Relaxed structures: Ba2Zn2Al

In Ba2Zn2Al, a fraction x of the Zn atoms was replaced by Mg. Every composition used one cell of 10 atoms with 4 of these sites, and the atoms and the lattice relaxed.

Ba2Zn2Al (C2/m), relaxed in r2SCAN (our DFT code):
{"group": "C2/m", "cell": {"a": 7.877, "b": 10.417, "c": 4.501, "beta": 124.77}, "sites": [["Al", "2c", 0, 0, 0.5], ["Ba", "4g", 0, 0.3231, 0], ["Zn", "4i", 0.203, 0, 0.2033]]}

Ba2Zn2Al (C2/m), relaxed in PBEsol (our DFT code):
{"group": "C2/m", "cell": {"a": 7.632, "b": 10.33, "c": 4.48, "beta": 125.94}, "sites": [["Al", "2c", 0, 0, 0.5], ["Ba", "4g", 0, 0.32, 0], ["Zn", "4i", 0.2162, 0, 0.2165]]}

Ba2Zn2Al (C2/m), relaxed in SOGGA (VASP):
{"group": "C2/m", "cell": {"a": 7.572, "b": 10.307, "c": 4.479, "beta": 126.27}, "sites": [["Al", "2c", 0, 0, 0.5], ["Ba", "4g", 0, 0.3188, 0], ["Zn", "4i", 0.2191, 0, 0.2193]]}

Ba2Zn2Al (C2/m), relaxed in r2SCAN+SOC (our DFT code):
{"group": "C2/m", "cell": {"a": 7.871, "b": 10.426, "c": 4.502, "beta": 124.82}, "sites": [["Al", "2c", 0, 0, 0.5], ["Ba", "4g", 0, 0.323, 0], ["Zn", "4i", 0.2032, 0, 0.2035]]}

Ba2Zn2Al (C2/m), relaxed in HSE06 (our DFT code):
{"group": "C2/m", "cell": {"a": 7.844, "b": 10.576, "c": 4.58, "beta": 125.68}, "sites": [["Al", "2c", 0, 0, 0.5], ["Ba", "4g", 0, 0.3208, 0], ["Zn", "4i", 0.2128, 0, 0.2129]]}

Ba2Zn2Al (C2/m), relaxed in LDA (SIESTA):
{"group": "C2/m", "cell": {"a": 7.438, "b": 10.118, "c": 4.389, "beta": 126.13}, "sites": [["Al", "2c", 0, 0, 0.5], ["Ba", "4g", 0, 0.3181, 0], ["Zn", "4i", 0.2172, 0, 0.2169]]}

Ba4MgZn3Al2 (Cm), relaxed in PBEsol (our DFT code):
{"group": "Cm", "cell": {"a": 7.684, "b": 10.492, "c": 7.672, "beta": 106.49}, "sites": [["Al", "2a", 0.2401, 0.5, 0.7477], ["Al", "2a", 0.2501, 0, 0.2614], ["Ba", "4b", 0.0273, 0.3176, 0.0139], ["Ba", "4b", 0.4754, 0.313, 0.4835], ["Mg", "2a", 0.1316, 0, 0.8709], ["Zn", "2a", 0.0951, 0.5, 0.4031], ["Zn", "2a", 0.3729, 0, 0.6248], ["Zn", "2a", 0.4049, 0.5, 0.0972]]}

Ba4MgZn3Al2 (Cm), relaxed in r2SCAN+SOC (our DFT code):
{"group": "Cm", "cell": {"a": 7.817, "b": 10.725, "c": 7.799, "beta": 107.02}, "sites": [["Al", "2a", 0.242, 0.5, 0.748], ["Al", "2a", 0.2496, 0, 0.2605], ["Ba", "4b", 0.0298, 0.3189, 0.0135], ["Ba", "4b", 0.4729, 0.3148, 0.4832], ["Mg", "2a", 0.1323, 0, 0.8712], ["Zn", "2a", 0.0865, 0.5, 0.4116], ["Zn", "2a", 0.3723, 0, 0.6251], ["Zn", "2a", 0.4117, 0.5, 0.0904]]}

Ba4MgZn3Al2 (Cm), relaxed in HSE06 (our DFT code):
{"group": "Cm", "cell": {"a": 7.886, "b": 10.742, "c": 7.876, "beta": 106.98}, "sites": [["Al", "2a", 0.2422, 0.5, 0.7481], ["Al", "2a", 0.2504, 0, 0.2593], ["Ba", "4b", 0.0237, 0.319, 0.0101], ["Ba", "4b", 0.4795, 0.3153, 0.4862], ["Mg", "2a", 0.1274, 0, 0.8751], ["Zn", "2a", 0.0941, 0.5, 0.4045], ["Zn", "2a", 0.3747, 0, 0.6229], ["Zn", "2a", 0.405, 0.5, 0.0975]]}

Ba4MgZn3Al2 (Cm), relaxed in LDA (SIESTA):
{"group": "Cm", "cell": {"a": 7.478, "b": 10.293, "c": 7.47, "beta": 105.79}, "sites": [["Al", "2a", 0.238, 0.5, 0.7484], ["Al", "2a", 0.2494, 0, 0.263], ["Ba", "4b", 0.0236, 0.3145, 0.0152], ["Ba", "4b", 0.4774, 0.3109, 0.4845], ["Mg", "2a", 0.1348, 0, 0.8665], ["Zn", "2a", 0.0982, 0.5, 0.4007], ["Zn", "2a", 0.3756, 0, 0.6232], ["Zn", "2a", 0.4021, 0.5, 0.0989]]}

Ba2MgZnAl (Cm), relaxed in r2SCAN (our DFT code):
{"group": "Cm", "cell": {"a": 7.755, "b": 11.083, "c": 4.776, "beta": 127.99}, "sites": [["Al", "2a", 0.0167, 0, 0.5167], ["Ba", "4b", 0.4907, 0.1878, 0.9906], ["Mg", "2a", 0.2684, 0.5, 0.7683], ["Zn", "2a", 0.2335, 0, 0.2337]]}

Ba2MgZnAl (Cm), relaxed in PBEsol (our DFT code):
{"group": "Cm", "cell": {"a": 7.597, "b": 10.851, "c": 4.73, "beta": 128.43}, "sites": [["Al", "2a", 0.0181, 0, 0.5179], ["Ba", "4b", 0.4925, 0.1918, 0.9925], ["Mg", "2a", 0.2566, 0.5, 0.7564], ["Zn", "2a", 0.2403, 0, 0.2407]]}

Ba2MgZnAl (Cm), relaxed in r2SCAN+SOC (our DFT code):
{"group": "Cm", "cell": {"a": 7.771, "b": 11.066, "c": 4.77, "beta": 127.85}, "sites": [["Al", "2a", 0.0169, 0, 0.5169], ["Ba", "4b", 0.4905, 0.1873, 0.9905], ["Mg", "2a", 0.2695, 0.5, 0.7694], ["Zn", "2a", 0.2325, 0, 0.2327]]}

Ba2MgZnAl (Cm), relaxed in HSE06 (our DFT code):
{"group": "Cm", "cell": {"a": 7.955, "b": 10.897, "c": 4.774, "beta": 126.84}, "sites": [["Al", "2a", 0.0158, 0, 0.5157], ["Ba", "4b", 0.4904, 0.1845, 0.9904], ["Mg", "2a", 0.2735, 0.5, 0.7734], ["Zn", "2a", 0.2298, 0, 0.2302]]}

Ba2MgZnAl (Cm), relaxed in LDA (SIESTA):
{"group": "Cm", "cell": {"a": 7.444, "b": 10.628, "c": 4.622, "beta": 128.32}, "sites": [["Al", "2a", 0.0243, 0, 0.5242], ["Ba", "4b", 0.4953, 0.1952, 0.9953], ["Mg", "2a", 0.2478, 0.5, 0.7476], ["Zn", "2a", 0.2374, 0, 0.2375]]}

Ba4Mg3ZnAl2 (Cm), relaxed in PBEsol (our DFT code):
{"group": "Cm", "cell": {"a": 7.775, "b": 10.92, "c": 7.765, "beta": 102.5}, "sites": [["Al", "2a", 0.2384, 0, 0.2495], ["Al", "2a", 0.2522, 0.5, 0.7614], ["Ba", "4b", 0.0155, 0.3053, 0.0049], ["Ba", "4b", 0.4894, 0.3105, 0.4903], ["Mg", "2a", 0.1199, 0.5, 0.3749], ["Mg", "2a", 0.122, 0, 0.8816], ["Mg", "2a", 0.3763, 0, 0.6246], ["Zn", "2a", 0.3811, 0.5, 0.1177]]}

Ba4Mg3ZnAl2 (Cm), relaxed in r2SCAN+SOC (our DFT code):
{"group": "Cm", "cell": {"a": 7.866, "b": 11.239, "c": 7.86, "beta": 102.46}, "sites": [["Al", "2a", 0.2383, 0, 0.2491], ["Al", "2a", 0.2527, 0.5, 0.7608], ["Ba", "4b", 0.0187, 0.3076, 0.0042], ["Ba", "4b", 0.4875, 0.3122, 0.4904], ["Mg", "2a", 0.1147, 0.5, 0.3793], ["Mg", "2a", 0.1206, 0, 0.8834], ["Mg", "2a", 0.3759, 0, 0.6241], ["Zn", "2a", 0.3853, 0.5, 0.1142]]}

Ba4Mg3ZnAl2 (Cm), relaxed in HSE06 (our DFT code):
{"group": "Cm", "cell": {"a": 7.967, "b": 11.13, "c": 7.965, "beta": 103.51}, "sites": [["Al", "2a", 0.2404, 0, 0.2498], ["Al", "2a", 0.2518, 0.5, 0.7585], ["Ba", "4b", 0.0165, 0.3103, 0.004], ["Ba", "4b", 0.4894, 0.314, 0.4908], ["Mg", "2a", 0.1135, 0.5, 0.3816], ["Mg", "2a", 0.1204, 0, 0.8832], ["Mg", "2a", 0.3763, 0, 0.6237], ["Zn", "2a", 0.3857, 0.5, 0.1138]]}

Ba4Mg3ZnAl2 (Cm), relaxed in LDA (SIESTA):
{"group": "Cm", "cell": {"a": 7.716, "b": 10.589, "c": 7.714, "beta": 103.65}, "sites": [["Al", "2a", 0.2341, 0, 0.249], ["Al", "2a", 0.2527, 0.5, 0.7656], ["Ba", "4b", 0.0156, 0.3048, 0.0065], ["Ba", "4b", 0.4888, 0.3096, 0.4889], ["Mg", "2a", 0.1189, 0.5, 0.3764], ["Mg", "2a", 0.1254, 0, 0.8782], ["Mg", "2a", 0.3753, 0, 0.6261], ["Zn", "2a", 0.3849, 0.5, 0.1141]]}

Ba2Mg2Al (C2/m), relaxed in r2SCAN (our DFT code):
{"group": "C2/m", "cell": {"a": 7.978, "b": 11.4, "c": 5.047, "beta": 129.18}, "sites": [["Al", "2c", 0, 0, 0.5], ["Ba", "4g", 0, 0.3081, 0], ["Mg", "4i", 0.2417, 0, 0.2423]]}

Ba2Mg2Al (C2/m), relaxed in PBEsol (our DFT code):
{"group": "C2/m", "cell": {"a": 7.923, "b": 11.023, "c": 4.971, "beta": 128.83}, "sites": [["Al", "2c", 0, 0, 0.5], ["Ba", "4g", 0, 0.3075, 0], ["Mg", "4i", 0.2442, 0, 0.2444]]}

Ba2Mg2Al (C2/m), relaxed in SOGGA (VASP):
{"group": "C2/m", "cell": {"a": 7.902, "b": 10.981, "c": 4.967, "beta": 128.9}, "sites": [["Al", "2c", 0, 0, 0.5], ["Ba", "4g", 0, 0.3067, 0], ["Mg", "4i", 0.2448, 0, 0.245]]}

Ba2Mg2Al (C2/m), relaxed in r2SCAN+SOC (our DFT code):
{"group": "C2/m", "cell": {"a": 7.98, "b": 11.389, "c": 5.045, "beta": 129.13}, "sites": [["Al", "2c", 0, 0, 0.5], ["Ba", "4g", 0, 0.3082, 0], ["Mg", "4i", 0.2418, 0, 0.2424]]}

Ba2Mg2Al (C2/m), relaxed in HSE06 (our DFT code):
{"group": "C2/m", "cell": {"a": 8.031, "b": 11.321, "c": 5.047, "beta": 128.94}, "sites": [["Al", "2c", 0, 0, 0.5], ["Ba", "4g", 0, 0.31, 0], ["Mg", "4i", 0.2414, 0, 0.2411]]}

Ba2Mg2Al (C2/m), relaxed in LDA (SIESTA):
{"group": "C2/m", "cell": {"a": 7.887, "b": 10.697, "c": 4.901, "beta": 128.4}, "sites": [["Al", "2c", 0, 0, 0.5], ["Ba", "4g", 0, 0.307, 0], ["Mg", "4i", 0.2457, 0, 0.2459]]}
